Relaxed structures: Au12Ag3Cu

One point defect at a time was put into Au12Ag3Cu: Au vacancy (site 3 of 5); Au vacancy (site 4 of 5). The perfect cell has 32 atoms. Its lattice was held, and the atoms relaxed.

A neutral Au vacancy (site 3 of 5) in Au12Ag3Cu (P4/mmm), 32-atom cell, relaxed in r2SCAN:
{"group": "I4mm", "cell": {"a": 5.823, "c": 32.284}, "sites": [["Ag", "4b", 0, 0.5, 0.1228], ["Ag", "4b", 0, 0.5, 0.2488], ["Ag", "4b", 0, 0.5, 0.377], ["Au", "2a", 0, 0, 0.0011], ["Au", "2a", 0, 0, 0.2485], ["Au", "2a", 0, 0, 0.3774], ["Au", "2a", 0, 0, 0.5004], ["Au", "2a", 0, 0, 0.623], ["Au", "2a", 0, 0, 0.7503], ["Au", "2a", 0, 0, 0.8769], ["Au", "8c", 0.2468, 0.2468, 0.1849], ["Au", "8c", 0.2473, 0.2473, 0.0606], ["Au", "8c", 0.2492, 0.2492, 0.3131], ["Au", "8c", 0.2495, 0.2495, 0.9412], ["Cu", "4b", 0, 0.5, 0.0013]]}

A neutral Au vacancy (site 3 of 5) in Au12Ag3Cu (P4/mmm), 32-atom cell, relaxed in PBEsol:
{"group": "I4mm", "cell": {"a": 5.769, "c": 31.885}, "sites": [["Ag", "4b", 0, 0.5, 0.1231], ["Ag", "4b", 0, 0.5, 0.2488], ["Ag", "4b", 0, 0.5, 0.3769], ["Au", "2a", 0, 0, 0.0011], ["Au", "2a", 0, 0, 0.2487], ["Au", "2a", 0, 0, 0.3771], ["Au", "2a", 0, 0, 0.5005], ["Au", "2a", 0, 0, 0.6231], ["Au", "2a", 0, 0, 0.75], ["Au", "2a", 0, 0, 0.8768], ["Au", "8c", 0.2469, 0.2469, 0.1851], ["Au", "8c", 0.2473, 0.2473, 0.0609], ["Au", "8c", 0.2494, 0.2494, 0.313], ["Au", "8c", 0.2496, 0.2496, 0.9409], ["Cu", "4b", 0, 0.5, 0.0013]]}

A neutral Au vacancy (site 4 of 5) in Au12Ag3Cu (P4/mmm), 32-atom cell, relaxed in r2SCAN:
31
Lattice="-4.1177 4.1177 0 -4.1177 -4.1177 0 0 -4.1177 16.142" pbc="T T T"
Cu -4.118 -4.103 0.022
Cu -4.118 -0.015 0.022
Au -6.037 -2.059 0.096
Au -2.198 -2.059 0.096
Au -6.177 0 1.923
Au -2.059 0 1.923
Au -4.118 2.059 1.853
Ag -4.118 -4.062 3.898
Au -6.188 -2.059 3.902
Au -2.047 -2.059 3.902
Ag -4.118 -0.055 3.898
Au -4.118 -2.059 5.965
Au -6.177 0 5.963
Au -2.059 0 5.963
Au -4.118 2.059 6.017
Ag -4.118 -4.113 8.05
Au -6.172 -2.059 8.054
Au -2.064 -2.059 8.054
Ag -4.118 -0.005 8.05
Au -4.118 -6.177 10.126
Au -6.177 -4.118 10.126
Au -2.059 -4.118 10.126
Au -4.118 -2.059 10.128
Ag -4.118 -4.106 12.2
Au -6.177 -2.059 12.199
Au -2.058 -2.059 12.199
Ag -4.118 -0.012 12.2
Au -4.118 -6.177 14.234
Au -6.177 -4.118 14.293
Au -2.059 -4.118 14.293
Au -4.118 -2.059 14.296

A neutral Au vacancy (site 4 of 5) in Au12Ag3Cu (P4/mmm), 32-atom cell, relaxed in PBEsol:
31
Lattice="-4.0792 4.0792 0 -4.0792 -4.0792 0 0 -4.0792 15.9427" pbc="T T T"
Cu -4.079 -4.066 0.028
Cu -4.079 -0.013 0.028
Au -5.995 -2.04 0.088
Au -2.164 -2.04 0.088
Au -4.079 2.04 1.847
Au -6.119 0 1.905
Au -2.04 0 1.905
Ag -4.079 -4.026 3.855
Au -6.129 -2.04 3.862
Au -2.029 -2.04 3.862
Ag -4.079 -0.053 3.855
Au -4.079 -2.04 5.898
Au -6.119 0 5.895
Au -2.04 0 5.895
Au -4.079 2.04 5.938
Ag -4.079 -4.077 7.951
Au -6.115 -2.04 7.955
Au -2.043 -2.04 7.955
Ag -4.079 -0.003 7.951
Au -4.079 -6.119 10
Au -6.119 -4.079 9.998
Au -2.04 -4.079 9.998
Au -4.079 -2.04 9.998
Ag -4.079 -4.069 12.044
Au -6.116 -2.04 12.043
Au -2.042 -2.04 12.043
Ag -4.079 -0.01 12.044
Au -4.079 -6.119 14.051
Au -6.119 -4.079 14.105
Au -2.04 -4.079 14.105
Au -4.079 -2.04 14.112
